Crystal record: ScZr4In5 (P4/mmm)

The starting structure is a calculated one from the Alexandria database (agm006120231).

Method
The geometry is from r2SCAN (our DFT code, 500 eV cutoff) under symmetry constraints. Single-point runs followed with the hybrid HSE06 (our DFT code). Values from PBEsol (our DFT code) follow a separate relaxation.

Computing times, on virtual CPUs of a shared AMD EPYC server
Method | k-points | One run
r2SCAN (our DFT code) | 10×10×2 | 65 s on 1 CPU
r2SCAN (VASP) | 10×10×2 | not given
PBEsol (our DFT code) | 10×10×2 | 56 s on 1 CPU
r2SCAN+D3(BJ) (our DFT code) | 10×10×2 | 37 s on 1 CPU
HSE06 (our DFT code) | 10×10×2 | 80 s on 8 CPUs
HSE03 (our DFT code) | 10×10×2 | 41 s on 8 CPUs
One run is the wall time to compute the 10-atom cell from scratch, at fixed geometry with those k-points, plus any analysis of its bands, orbitals and charges, which differs between methods.

HSE06 tends to make a metal's bands too wide and its moments too large, so a GGA is often nearer to measurement. The density of states is a broadened average over interpolated bands, and can be 20% or more from the value at the Fermi level itself.

Structure
The crystal is tetragonal (P4/mmm). Its primitive cell in JSON:
{"lattice_angstrom": [[3.1495, 0.0, 0.0], [0.0, 3.1495, 0.0], [0.0, 0.0, 22.1327]], "species": ["Sc", "Zr", "Zr", "Zr", "Zr", "In", "In", "In", "In", "In"], "fractional": [[0.0, 0.0, 0.0], [0.0, 0.0, 0.2], [0.0, 0.0, 0.8], [0.0, 0.0, 0.3993], [0.0, 0.0, 0.6007], [0.5, 0.5, 0.5], [0.5, 0.5, 0.0992], [0.5, 0.5, 0.9008], [0.5, 0.5, 0.2997], [0.5, 0.5, 0.7003]]}

Properties
Formation energy (eV/atom): r2SCAN gives −0.463, PBEsol gives −0.416
Volume per atom (Å³): r2SCAN gives 21.95, PBEsol gives 21.27
Bulk modulus (GPa): PBEsol gives 98
Density of states at E_F (states/eV per atom): r2SCAN gives 0.69, HSE06 gives 0.54, PBEsol gives 0.76
Shear modulus (GPa): PBEsol gives 49
Debye temperature from elasticity (K): PBEsol gives 303

It has no band gap in r2SCAN, and the states at the Fermi level are mainly Zr d and Sc d. It has none in HSE06 or HSE03 either.

Stability
At 0 K, PBEsol finds no imaginary vibration at the zone centre.